Relaxed structures: LiScPb2O6

The amount of In in LiScPb2O6 was varied, by putting it in place of one Pb atom (site 1 of 2) in cells of 70, 40 and 20 atoms. In each cell the atoms and the lattice relaxed.

LiScPb2O6 (R3), relaxed in LDA (Quantum ESPRESSO):
{"group": "R3", "cell": {"a": 5.395, "c": 14.365}, "sites": [["Li", "3a", 0, 0, 0.001], ["O", "9b", 0.0104, 0.7129, 0.6096], ["O", "9b", 0.013, 0.3097, 0.1129], ["Pb", "3a", 0, 0, 0.2201], ["Pb", "3a", 0, 0, 0.7187], ["Sc", "3a", 0, 0, 0.5066]]}

LiScPb2O6 (R3), relaxed in PBE0 (our DFT code):
{"group": "R3", "cell": {"a": 5.438, "c": 14.568}, "sites": [["Li", "3a", 0, 0, 0.0048], ["O", "9b", 0.001, 0.7084, 0.3897], ["O", "9b", 0.0278, 0.3554, 0.5516], ["Pb", "3a", 0, 0, 0.2823], ["Pb", "3a", 0, 0, 0.7826], ["Sc", "3a", 0, 0, 0.4923]]}

In substituting for Pb (site 1 of 2) in LiScPb2O6 (R3), 7.14% In, spin-polarized, relaxed in r2SCAN (our DFT code):
{"group": "R3", "cell": {"a": 14.433, "c": 14.588}, "sites": [["In", "3a", 0, 0, 0.2144], ["Li", "3a", 0, 0, 0.0011], ["Li", "9b", 0.0473, 0.8099, 0.666], ["Li", "9b", 0.1438, 0.4305, 0.9985], ["O", "9b", 0.0076, 0.6851, 0.2766], ["O", "9b", 0.0111, 0.3444, 0.1137], ["O", "9b", 0.0295, 0.4661, 0.2766], ["O", "9b", 0.0366, 0.1433, 0.4476], ["O", "9b", 0.0461, 0.1314, 0.1133], ["O", "9b", 0.0552, 0.4936, 0.9436], ["O", "9b", 0.0574, 0.468, 0.6091], ["O", "9b", 0.0588, 0.1539, 0.78], ["O", "9b", 0.1248, 0.085, 0.6098], ["O", "9b", 0.1329, 0.762, 0.7813], ["O", "9b", 0.142, 0.7507, 0.4469], ["O", "9b", 0.1481, 0.1131, 0.277], ["O", "9b", 0.1533, 0.0878, 0.9427], ["O", "9b", 0.1535, 0.773, 0.1145], ["Pb", "3a", 0, 0, 0.7181], ["Pb", "9b", 0.0468, 0.8096, 0.385], ["Pb", "9b", 0.0479, 0.8094, 0.8853], ["Pb", "9b", 0.1426, 0.4288, 0.718], ["Pb", "9b", 0.1427, 0.4284, 0.2189], ["Sc", "3a", 0, 0, 0.5069], ["Sc", "9b", 0.048, 0.8126, 0.1742], ["Sc", "9b", 0.143, 0.4285, 0.5069]]}

In substituting for Pb (site 1 of 2) in LiScPb2O6 (R3), 7.14% In, spin-polarized, relaxed in PBEsol (our DFT code):
{"group": "R3", "cell": {"a": 14.427, "c": 14.565}, "sites": [["In", "3a", 0, 0, 0.2172], ["Li", "3a", 0, 0, 0.0039], ["Li", "9b", 0.0474, 0.8097, 0.667], ["Li", "9b", 0.1445, 0.4306, 0.9991], ["O", "9b", 0.0008, 0.3221, 0.4466], ["O", "9b", 0.0093, 0.6854, 0.276], ["O", "9b", 0.0289, 0.4663, 0.2762], ["O", "9b", 0.0356, 0.1426, 0.4473], ["O", "9b", 0.0464, 0.1306, 0.1131], ["O", "9b", 0.0565, 0.4943, 0.9431], ["O", "9b", 0.0569, 0.4671, 0.6087], ["O", "9b", 0.0592, 0.1549, 0.7797], ["O", "9b", 0.1243, 0.0855, 0.6095], ["O", "9b", 0.1316, 0.7613, 0.7806], ["O", "9b", 0.1427, 0.7507, 0.4464], ["O", "9b", 0.1494, 0.1138, 0.2767], ["O", "9b", 0.1528, 0.0867, 0.9423], ["O", "9b", 0.1536, 0.7745, 0.1142], ["Pb", "3a", 0, 0, 0.7186], ["Pb", "9b", 0.0463, 0.8095, 0.3853], ["Pb", "9b", 0.0476, 0.809, 0.8859], ["Pb", "9b", 0.1426, 0.4289, 0.7186], ["Pb", "9b", 0.1428, 0.4282, 0.2194], ["Sc", "3a", 0, 0, 0.5069], ["Sc", "9b", 0.0473, 0.8128, 0.1742], ["Sc", "9b", 0.1431, 0.4286, 0.5067]]}

In substituting for Pb (site 1 of 2) in LiScPb2O6 (R3), 7.14% In, spin-polarized, relaxed in PBE0 (our DFT code):
{"group": "R3", "cell": {"a": 14.377, "c": 14.58}, "sites": [["In", "3a", 0, 0, 0.789], ["Li", "3a", 0, 0, 0.0041], ["Li", "9b", 0.0458, 0.2366, 0.6713], ["Li", "9b", 0.1435, 0.7138, 0.0042], ["O", "9b", 0.0012, 0.3241, 0.5518], ["O", "9b", 0.0187, 0.6714, 0.3895], ["O", "9b", 0.0341, 0.8872, 0.7224], ["O", "9b", 0.0384, 0.5702, 0.5507], ["O", "9b", 0.0419, 0.9166, 0.3897], ["O", "9b", 0.0489, 0.5627, 0.2174], ["O", "9b", 0.0563, 0.5823, 0.8852], ["O", "9b", 0.0649, 0.9099, 0.057], ["O", "9b", 0.1316, 0.3635, 0.0563], ["O", "9b", 0.133, 0.0456, 0.886], ["O", "9b", 0.1364, 0.3924, 0.7237], ["O", "9b", 0.1445, 0.0385, 0.5512], ["O", "9b", 0.1519, 0.0578, 0.2189], ["O", "9b", 0.16, 0.3863, 0.3892], ["Pb", "3a", 0, 0, 0.2826], ["Pb", "9b", 0.0475, 0.2382, 0.9492], ["Pb", "9b", 0.0475, 0.2382, 0.4489], ["Pb", "9b", 0.1432, 0.714, 0.2817], ["Pb", "9b", 0.1433, 0.715, 0.7829], ["Sc", "3a", 0, 0, 0.4925], ["Sc", "9b", 0.0481, 0.2382, 0.1591], ["Sc", "9b", 0.1456, 0.7153, 0.4923]]}

In substituting for Pb (site 1 of 2) in LiScPb2O6 (R3), 12.5% In, spin-polarized, relaxed in r2SCAN (our DFT code):
{"group": "R3", "cell": {"a": 10.895, "c": 14.61}, "sites": [["In", "3a", 0, 0, 0.2154], ["Li", "3a", 0, 0, 0.0063], ["Li", "9b", 0.0024, 0.5005, 0.9973], ["O", "9b", 0.0152, 0.3386, 0.4477], ["O", "9b", 0.0185, 0.84, 0.4471], ["O", "9b", 0.0202, 0.6842, 0.9428], ["O", "9b", 0.0232, 0.187, 0.9429], ["O", "9b", 0.1481, 0.0032, 0.6099], ["O", "9b", 0.1532, 0.1516, 0.1134], ["O", "9b", 0.1611, 0.6767, 0.4479], ["O", "9b", 0.1675, 0.4788, 0.9436], ["Pb", "3a", 0, 0, 0.7186], ["Pb", "9b", 0.1662, 0.3339, 0.5516], ["Pb", "9b", 0.167, 0.8314, 0.0512], ["Sc", "3a", 0, 0, 0.5075], ["Sc", "9b", 0.1677, 0.8296, 0.8404]]}

In substituting for Pb (site 1 of 2) in LiScPb2O6 (R3), 12.5% In, spin-polarized, relaxed in PBEsol (our DFT code):
{"group": "R3", "cell": {"a": 10.891, "c": 14.58}, "sites": [["In", "3a", 0, 0, 0.2168], ["Li", "3a", 0, 0, 0.0064], ["Li", "9b", 0.0026, 0.5002, 0.9986], ["O", "9b", 0.0166, 0.3401, 0.4471], ["O", "9b", 0.0194, 0.841, 0.4469], ["O", "9b", 0.0216, 0.6838, 0.9424], ["O", "9b", 0.0243, 0.1862, 0.9424], ["O", "9b", 0.1481, 0.0042, 0.6097], ["O", "9b", 0.1532, 0.1506, 0.113], ["O", "9b", 0.1594, 0.6763, 0.4474], ["O", "9b", 0.1663, 0.478, 0.9431], ["Pb", "3a", 0, 0, 0.7194], ["Pb", "9b", 0.1665, 0.3344, 0.5524], ["Pb", "9b", 0.1672, 0.8317, 0.0515], ["Sc", "3a", 0, 0, 0.5074], ["Sc", "9b", 0.1683, 0.8296, 0.8404]]}

In substituting for Pb (site 1 of 2) in LiScPb2O6 (R3), 12.5% In, spin-polarized, relaxed in PBE0 (our DFT code):
{"group": "R3", "cell": {"a": 10.857, "c": 14.594}, "sites": [["In", "3a", 0, 0, 0.2133], ["Li", "3a", 0, 0, 0.0025], ["Li", "9b", 0.0013, 0.5008, 0.9927], ["O", "9b", 0, 0.846, 0.1147], ["O", "9b", 0.0007, 0.6479, 0.61], ["O", "9b", 0.0128, 0.3362, 0.4492], ["O", "9b", 0.0152, 0.8372, 0.4483], ["O", "9b", 0.0215, 0.189, 0.944], ["O", "9b", 0.1465, 0.0001, 0.6103], ["O", "9b", 0.1638, 0.6769, 0.4493], ["O", "9b", 0.1693, 0.4794, 0.9441], ["Pb", "3a", 0, 0, 0.7177], ["Pb", "9b", 0.166, 0.3335, 0.5501], ["Pb", "9b", 0.1669, 0.8317, 0.0507], ["Sc", "3a", 0, 0, 0.5081], ["Sc", "9b", 0.1671, 0.8301, 0.8409]]}

In substituting for Pb (site 1 of 2) in LiScPb2O6 (R3), 25% In, spin-polarized, relaxed in r2SCAN (our DFT code):
20
Lattice="2.7178 4.7074 0 5.4357 0 0 2.7178 1.5691 -9.7537" pbc="T T T"
Li 2.718 1.569 -9.734
O 8.913 3.312 -8.913
O 6.565 4.747 -8.913
O 8.982 6.063 -8.913
Pb 5.436 3.138 -8.104
Sc 8.154 4.707 -7.41
O 4.651 1.687 -6.54
O 7.085 3.184 -6.54
O 4.571 4.544 -6.54
Pb 2.718 1.569 -5.632
Li 5.436 3.138 -4.969
O 6.568 1.554 -4.05
O 3.498 2.95 -4.05
O 6.242 4.911 -4.05
In 8.154 4.707 -3.096
Sc 2.718 1.569 -2.54
O 4.558 1.428 -1.665
O 7.356 3.233 -1.665
O 4.394 4.754 -1.665
Pb 5.436 3.138 -0.755

In substituting for Pb (site 1 of 2) in LiScPb2O6 (R3), 25% In, spin-polarized, relaxed in PBEsol (our DFT code):
20
Lattice="2.7156 4.7036 0 5.4312 0 0 2.7156 1.5679 -9.7328" pbc="T T T"
O 8.895 3.308 -8.894
O 6.564 4.754 -8.894
O 8.981 6.049 -8.894
Pb 5.431 3.136 -8.089
Sc 8.147 4.704 -7.396
O 4.656 1.682 -6.523
O 7.078 3.192 -6.523
O 4.559 4.534 -6.523
Pb 2.716 1.568 -5.615
Li 5.431 3.136 -4.932
O 6.565 1.571 -4.031
O 3.51 2.936 -4.031
O 6.219 4.899 -4.031
In 8.147 4.704 -3.123
Sc 2.716 1.568 -2.536
O 4.551 1.411 -1.658
O 7.365 3.236 -1.658
O 4.378 4.761 -1.658
Pb 5.431 3.136 -0.764
Li 8.147 4.704 -0.015

In substituting for Pb (site 1 of 2) in LiScPb2O6 (R3), 25% In, spin-polarized, relaxed in LDA (Quantum ESPRESSO):
20
Lattice="2.6822 4.6457 0 5.3643 0 0 2.6822 1.5486 -9.6001" pbc="T T T"
O 8.776 3.256 -8.777
O 6.478 4.709 -8.777
O 8.885 5.973 -8.777
Pb 5.364 3.097 -7.986
Sc 8.047 4.646 -7.29
O 4.603 1.668 -6.429
O 6.983 3.153 -6.429
O 4.507 4.471 -6.429
Pb 2.682 1.549 -5.533
Li 5.364 3.097 -4.853
O 6.474 1.567 -3.975
O 3.484 2.901 -3.975
O 6.135 4.823 -3.975
In 8.047 4.646 -3.098
Sc 2.682 1.549 -2.498
O 4.499 1.38 -1.627
O 7.284 3.206 -1.627
O 4.31 4.705 -1.627
Pb 5.364 3.097 -0.758
Li 8.047 4.646 -0.039
